Relaxed structures: Co2AgAl4

In Co2AgAl4, the spins of the Co atoms were started parallel, alternating in sign from one plane of Co to the next, or absent. Indices refer to the conventional cell of the ordered crystal (R-3m). The atoms, the lattice and the sizes of the moments relaxed in each state.

Co2AgAl4 (R-3m), spins ferromagnetic, relaxed in PBEsol (VASP):
{"group": "R-3m", "cell": {"a": 2.782, "c": 43.086}, "sites": [["Ag", "3b", 0, 0, 0.5], ["Al", "6c", 0, 0, 0.2209], ["Al", "6c", 0, 0, 0.3611], ["Co", "6c", 0, 0, 0.0703]]}

Co2AgAl4 (started in R-3m), spins alternating (11-20) planes, relaxed in PBEsol (VASP):
{"group": "C2/m", "cell": {"a": 4.824, "b": 2.779, "c": 14.426, "beta": 96.54}, "sites": [["Ag", "2d", 0, 0.5, 0.5], ["Al", "4i", 0.1406, 0.5, 0.9162], ["Al", "4i", 0.221, 0, 0.663], ["Co", "4i", 0.0692, 0, 0.2109]]}

Co2AgAl4 (R-3m), no spin, relaxed in PBEsol (VASP):
{"group": "R-3m", "cell": {"a": 2.78, "c": 43.022}, "sites": [["Ag", "3b", 0, 0, 0.5], ["Al", "6c", 0, 0, 0.221], ["Al", "6c", 0, 0, 0.3612], ["Co", "6c", 0, 0, 0.0703]]}
